Relaxed structures: La2CuO4

In La2CuO4, a fraction x of the Cu atoms was replaced by Ni. Every composition used one cell of 14 atoms with 2 of these sites, and the atoms and the lattice relaxed.

La4CuNiO8 (Cmmm), spin-polarized, relaxed in PBEsol (Quantum ESPRESSO):
{"group": "Cmmm", "cell": {"a": 5.579, "b": 12.557, "c": 5.582}, "sites": [["Cu", "2c", 0, 0.5, 0.5], ["La", "4i", 0, 0.3516, 0], ["La", "4j", 0, 0.1479, 0.5], ["Ni", "2a", 0, 0, 0], ["O", "8m", 0.25, 0.25, 0.2506], ["O", "8o", 0.2431, 0, 0.2431]]}

La2NiO4 (Fmmm), spin-polarized, relaxed in PBEsol (Quantum ESPRESSO):
{"group": "Fmmm", "cell": {"a": 5.54, "b": 5.541, "c": 12.644}, "sites": [["La", "8i", 0, 0, 0.3518], ["Ni", "4a", 0, 0, 0], ["O", "8e", 0.25, 0.25, 0], ["O", "8f", 0.25, 0.25, 0.25]]}
